Trigonal Tb2Fe17C3 from first principles

The starting structure is Materials Project mp-1191539.

Method
VASP relaxed the atoms and the lattice in PBE, with PBE PAW potentials (C, Fe_pv, Tb_3), a 520 eV cutoff, Gaussian smearing of 0.1 eV and 4×4×4 k-points along the computed cell's own vectors. The spins are collinear and spin–orbit coupling is left out, so no moment has an orbital part. An atom's moment is the part within a sphere round it, so the atoms' moments needn't add up to the cell's. In a test, such moments on V to Ni lay typically 0.2 to 0.4 μB from measured ordered moments.

Computing times, on virtual CPUs of a shared Intel Xeon server
Method | k-points | Work | Runs | Total CPU time
PBE (VASP) | 4×4×4 | 1 cell of 22 atoms, relaxed | 2 | 94 min
A total includes any relaxation, mostly from another method's geometry, and further runs for band edges, spin states, other properties or references, whose cells and meshes can differ.

The 4f electrons of Tb are frozen in the core, as in Tb³⁺, so no computed moment includes theirs. By Hund's rules the free ion has 9 μB, from spin and orbit together, and a crystal's field can lower that. The PBE formation energy is against the pure elements, each relaxed by the same method, and has no fitted corrections. In a test on known compounds, such values lay typically 0.05 eV per atom from measured enthalpies, and over 0.18 in one case of ten. It doesn't show whether the crystal is stable against other compounds.

Results
Property | Method and value
Net spin moment of the 22-atom cell, without the 4f electrons of Tb | PBE gives 34.28 μB
Formation energy | PBE gives −0.081 eV/atom
Volume | PBE gives 12.18 Å³ per atom

In PBE the state given has parallel spins, and no gap or one of under 0.1 eV. Its spins started with sizes of 3 μB on Fe. The crystal was relaxed from a start with parallel spins. No other order was tried, so the true one is left open. The relaxation kept the symmetry of the atoms and their starting spins. Any distortions of under 0.02 Å were then averaged out.

Structure
The crystal is trigonal (R-3m). Its 22-atom cell in extended XYZ format, in Å:
22
Lattice="4.3106 2.4887 4.1622 -4.3106 2.4887 4.1622 0 -4.9775 4.1622" pbc="T T T"
C 2.155 -1.244 4.162
C 0 2.489 4.162
C -2.155 -1.244 4.162
Fe -2.155 1.244 2.081
Fe 0 -2.489 2.081
Fe 2.155 1.244 2.081
Fe 1.224 -2.858 4.162
Fe 1.863 2.489 4.162
Fe -3.087 0.369 4.162
Fe -1.863 2.489 4.162
Fe -1.224 -2.858 4.162
Fe 3.087 0.369 4.162
Fe -2.212 1.277 6.419
Fe 0 -2.554 6.419
Fe 2.212 1.277 6.419
Fe 2.212 -1.277 6.067
Fe 0 2.554 6.067
Fe -2.212 -1.277 6.067
Fe 0 0 11.296
Fe 0 0 1.191
Tb 0 0 8.192
Tb 0 0 4.295

Spin moments in μB, without the 4f electrons of Tb, in the same order of atoms:
PBE: −0.13 −0.13 −0.13 2.44 2.44 2.44 1.76 1.76 1.76 1.76 1.76 1.76 2.15 2.15 2.15 2.15 2.15 2.15 2.62 2.62 −0.30 −0.30